Relaxed structures: Pt3Ag2Cu

A uniaxial stress strained Pt3Ag2Cu along [11-20]. Positive strain is tensile. The atoms and the rest of the lattice relaxed, so that the only stress is the imposed one.

Pt3Ag2Cu (P-3m1), relaxed in HSE06:
{"group": "P-3m1", "cell": {"a": 2.772, "c": 13.764}, "sites": [["Ag", "2d", "1/3", "2/3", 0.8267], ["Cu", "1b", 0, 0, 0.5], ["Pt", "1a", 0, 0, 0], ["Pt", "2d", "1/3", "2/3", 0.3472]]}

Pt3Ag2Cu (P-3m1), relaxed in HSE12s:
{"group": "P-3m1", "cell": {"a": 2.769, "c": 13.784}, "sites": [["Ag", "2d", "1/3", "2/3", 0.8268], ["Cu", "1b", 0, 0, 0.5], ["Pt", "1a", 0, 0, 0], ["Pt", "2d", "1/3", "2/3", 0.3469]]}

Pt3Ag2Cu (P-3m1), -2% uniaxial strain along [11-20], relaxed in r2SCAN:
{"group": "C2/m", "cell": {"a": 4.831, "b": 2.714, "c": 13.819, "beta": 90.69}, "sites": [["Ag", "4i", 0.1669, 0.5, 0.8262], ["Cu", "2c", 0, 0, 0.5], ["Pt", "2a", 0, 0, 0], ["Pt", "4i", 0.1668, 0.5, 0.3486]]}

Pt3Ag2Cu (P-3m1), -2% uniaxial strain along [11-20], relaxed in PBEsol:
{"group": "C2/m", "cell": {"a": 4.798, "b": 2.695, "c": 13.696, "beta": 90.66}, "sites": [["Ag", "4i", 0.1668, 0.5, 0.8267], ["Cu", "2c", 0, 0, 0.5], ["Pt", "2a", 0, 0, 0], ["Pt", "4i", 0.1669, 0.5, 0.3475]]}

Pt3Ag2Cu (P-3m1), -2% uniaxial strain along [11-20], relaxed in HSE06:
{"group": "C2/m", "cell": {"a": 4.833, "b": 2.716, "c": 13.836, "beta": 90.71}, "sites": [["Ag", "4i", 0.1667, 0.5, 0.8267], ["Cu", "2c", 0, 0, 0.5], ["Pt", "2a", 0, 0, 0], ["Pt", "4i", 0.1667, 0.5, 0.3471]]}

Pt3Ag2Cu (P-3m1), -2% uniaxial strain along [11-20], relaxed in HSE12s:
{"group": "C2/m", "cell": {"a": 4.829, "b": 2.713, "c": 13.854, "beta": 90.75}, "sites": [["Ag", "4i", 0.1668, 0.5, 0.8268], ["Cu", "2c", 0, 0, 0.5], ["Pt", "2a", 0, 0, 0], ["Pt", "4i", 0.1667, 0.5, 0.3469]]}

Pt3Ag2Cu (P-3m1), -1% uniaxial strain along [11-20], relaxed in r2SCAN:
{"group": "C2/m", "cell": {"a": 4.814, "b": 2.742, "c": 13.781, "beta": 90.36}, "sites": [["Ag", "4i", 0.1668, 0.5, 0.8262], ["Cu", "2c", 0, 0, 0.5], ["Pt", "2a", 0, 0, 0], ["Pt", "4i", 0.1667, 0.5, 0.3486]]}

Pt3Ag2Cu (P-3m1), -1% uniaxial strain along [11-20], relaxed in PBEsol:
{"group": "C2/m", "cell": {"a": 4.781, "b": 2.723, "c": 13.661, "beta": 90.34}, "sites": [["Ag", "4i", 0.1667, 0.5, 0.8267], ["Cu", "2c", 0, 0, 0.5], ["Pt", "2a", 0, 0, 0], ["Pt", "4i", 0.1668, 0.5, 0.3475]]}

Pt3Ag2Cu (P-3m1), -1% uniaxial strain along [11-20], relaxed in HSE06:
{"group": "C2/m", "cell": {"a": 4.818, "b": 2.744, "c": 13.799, "beta": 90.36}, "sites": [["Ag", "4i", 0.1667, 0.5, 0.8267], ["Cu", "2c", 0, 0, 0.5], ["Pt", "2a", 0, 0, 0], ["Pt", "4i", 0.1667, 0.5, 0.3471]]}

Pt3Ag2Cu (P-3m1), -1% uniaxial strain along [11-20], relaxed in HSE12s:
{"group": "C2/m", "cell": {"a": 4.813, "b": 2.741, "c": 13.817, "beta": 90.39}, "sites": [["Ag", "4i", 0.1667, 0.5, 0.8268], ["Cu", "2c", 0, 0, 0.5], ["Pt", "2a", 0, 0, 0], ["Pt", "4i", 0.1667, 0.5, 0.3469]]}

Pt3Ag2Cu (P-3m1), +1% uniaxial strain along [11-20], relaxed in r2SCAN:
{"group": "C2/m", "cell": {"a": 4.779, "b": 2.797, "c": 13.707, "beta": 90.37}, "sites": [["Ag", "4i", 0.1665, 0.5, 0.1739], ["Cu", "2c", 0, 0, 0.5], ["Pt", "2a", 0, 0, 0], ["Pt", "4i", 0.1666, 0.5, 0.6513]]}

Pt3Ag2Cu (P-3m1), +1% uniaxial strain along [11-20], relaxed in PBEsol:
{"group": "C2/m", "cell": {"a": 4.746, "b": 2.778, "c": 13.589, "beta": 90.35}, "sites": [["Ag", "4i", 0.1666, 0.5, 0.1733], ["Cu", "2c", 0, 0, 0.5], ["Pt", "2a", 0, 0, 0], ["Pt", "4i", 0.1665, 0.5, 0.6524]]}

Pt3Ag2Cu (P-3m1), +1% uniaxial strain along [11-20], relaxed in HSE06:
{"group": "C2/m", "cell": {"a": 4.782, "b": 2.799, "c": 13.732, "beta": 90.38}, "sites": [["Ag", "4i", 0.1666, 0.5, 0.1733], ["Cu", "2c", 0, 0, 0.5], ["Pt", "2a", 0, 0, 0], ["Pt", "4i", 0.1666, 0.5, 0.6528]]}

Pt3Ag2Cu (P-3m1), +1% uniaxial strain along [11-20], relaxed in HSE12s:
{"group": "C2/m", "cell": {"a": 4.777, "b": 2.796, "c": 13.753, "beta": 90.4}, "sites": [["Ag", "4i", 0.1666, 0.5, 0.1732], ["Cu", "2c", 0, 0, 0.5], ["Pt", "2a", 0, 0, 0], ["Pt", "4i", 0.1666, 0.5, 0.6531]]}

Pt3Ag2Cu (P-3m1), +2% uniaxial strain along [11-20], relaxed in r2SCAN:
{"group": "C2/m", "cell": {"a": 4.762, "b": 2.825, "c": 13.668, "beta": 90.74}, "sites": [["Ag", "4i", 0.1665, 0.5, 0.1739], ["Cu", "2c", 0, 0, 0.5], ["Pt", "2a", 0, 0, 0], ["Pt", "4i", 0.1665, 0.5, 0.6513]]}

Pt3Ag2Cu (P-3m1), +2% uniaxial strain along [11-20], relaxed in PBEsol:
{"group": "C2/m", "cell": {"a": 4.729, "b": 2.805, "c": 13.552, "beta": 90.74}, "sites": [["Ag", "4i", 0.1665, 0.5, 0.1734], ["Cu", "2c", 0, 0, 0.5], ["Pt", "2a", 0, 0, 0], ["Pt", "4i", 0.1665, 0.5, 0.6524]]}

Pt3Ag2Cu (P-3m1), +2% uniaxial strain along [11-20], relaxed in HSE06:
{"group": "C2/m", "cell": {"a": 4.764, "b": 2.827, "c": 13.701, "beta": 90.76}, "sites": [["Ag", "4i", 0.1666, 0.5, 0.1732], ["Cu", "2c", 0, 0, 0.5], ["Pt", "2a", 0, 0, 0], ["Pt", "4i", 0.1665, 0.5, 0.6528]]}

Pt3Ag2Cu (P-3m1), +2% uniaxial strain along [11-20], relaxed in HSE12s:
{"group": "C2/m", "cell": {"a": 4.759, "b": 2.824, "c": 13.722, "beta": 90.79}, "sites": [["Ag", "4i", 0.1666, 0.5, 0.1732], ["Cu", "2c", 0, 0, 0.5], ["Pt", "2a", 0, 0, 0], ["Pt", "4i", 0.1665, 0.5, 0.653]]}

Pt3Ag2Cu (P-3m1), +2% uniaxial strain along [11-20], other dimensions held, relaxed in r2SCAN:
{"group": "C2/m", "cell": {"a": 4.797, "b": 2.825, "c": 13.743, "beta": 90.0}, "sites": [["Ag", "4i", 0.1674, 0.5, 0.174], ["Cu", "2c", 0, 0, 0.5], ["Pt", "2a", 0, 0, 0], ["Pt", "4i", 0.165, 0.5, 0.651]]}

Pt3Ag2Cu (P-3m1), +2% uniaxial strain along [11-20], other dimensions held, relaxed in PBEsol:
{"group": "C2/m", "cell": {"a": 4.763, "b": 2.805, "c": 13.625, "beta": 90.0}, "sites": [["Ag", "4i", 0.1673, 0.5, 0.1734], ["Cu", "2c", 0, 0, 0.5], ["Pt", "2a", 0, 0, 0], ["Pt", "4i", 0.1651, 0.5, 0.6522]]}

Pt3Ag2Cu (P-3m1), +2% uniaxial strain along [11-20], other dimensions held, relaxed in HSE06:
{"group": "C2/m", "cell": {"a": 4.8, "b": 2.827, "c": 13.764, "beta": 90.0}, "sites": [["Ag", "4i", 0.1673, 0.5, 0.1733], ["Cu", "2c", 0, 0, 0.5], ["Pt", "2a", 0, 0, 0], ["Pt", "4i", 0.1653, 0.5, 0.6527]]}

Pt3Ag2Cu (P-3m1), +2% uniaxial strain along [11-20], other dimensions held, relaxed in HSE12s:
{"group": "C2/m", "cell": {"a": 4.795, "b": 2.824, "c": 13.784, "beta": 90.0}, "sites": [["Ag", "4i", 0.1673, 0.5, 0.1732], ["Cu", "2c", 0, 0, 0.5], ["Pt", "2a", 0, 0, 0], ["Pt", "4i", 0.1653, 0.5, 0.6529]]}
